Sr2CoAsO6 (I4/m)

This crystal was derived from Sr2CoBiO6 (I4/m) by replacing Bi by As.

The geometry is from PBEsol (our DFT code, 420 eV cutoff) under symmetry constraints. Values from the machine-learned potential PET-OMat-S and r2SCAN (VASP) follow a separate relaxation.

Computing times, on virtual CPUs of a shared AMD EPYC server
Method | k-points | One run
PBEsol (our DFT code) | 7×7×7 | 44 s on 1 CPU
r2SCAN (VASP) | 7×7×7 | not given
PET-OMat-S | n/a | under 1 s on 1 CPU
PBEsol+DMFT (w2dynamics) | 8×8×8 | not given
One run is the wall time to compute the 10-atom cell from scratch, at fixed geometry with those k-points, plus any analysis of its bands, orbitals and charges, which differs between methods. DMFT's k-points and times are for primitive cells, which can have fewer atoms, and one run covers its bands and all the iterations of its loop.

PBEsol: This metal's shear constants change too much with the k-mesh or smearing to give. Bulk Sr2CoAsO6 was computed with parallel spins. At its relaxed geometry under PBEsol, the lower of two antiparallel starts ends about 65 meV per magnetic atom lower, so the moment, gap and stability given are not the ground state's.

The crystal is tetragonal (I4/m). Its primitive cell in POSCAR format:
Sr2CoAsO6
1.0
-2.7029 2.7029 3.8423
2.7029 -2.7029 3.8423
2.7029 2.7029 -3.8423
O Co Sr As
6 1 2 1
Direct
0.7594 0.7594 0
0.2406 0.2406 0
0.2595 0.7785 0.038
0.7405 0.2215 0.962
0.2215 0.2595 0.481
0.7785 0.7405 0.519
0.5 0.5 0
0.25 0.75 0.5
0.75 0.25 0.5
0 0 0

Method | Band gap (eV) | Formation energy (eV/atom) | Spin moment per atom (μB) | Volume per atom (Å³)
PBEsol | 0.00 | −1.954 | 0.40 | 11.23
PET-OMat-S | n/a | n/a | n/a | 11.75
r2SCAN | 0.38 | −2.190 | 0.40 | 11.47

It has no band gap in PBEsol, and the states at the Fermi level are mainly Co d. The hybrid HSE06 in our DFT code has no result, as its electronic state failed the program's own checks. The hybrid HISS in our DFT code has no result, as its electronic state failed the program's own checks. Dynamical mean-field theory (PBEsol+DMFT in w2dynamics; U = 8.1 eV and J = 0.88 eV on Co d; a static U of 2 eV on As p and 8 eV on O p) describes the paramagnet at 600 K. Such results depend on U and J, and a gap is typically 0.6 eV off. The paramagnet is an insulator, whose states are 66% Co d just below the gap and 70% just above. It has a gap of about 3.1 eV and unscreened d moments of up to 3.7 μB.

At 0 K, PBEsol finds no imaginary vibration at the zone centre, though PET-OMat-S finds it unstable, with imaginary vibration at the zone centre (down to 118i cm⁻¹).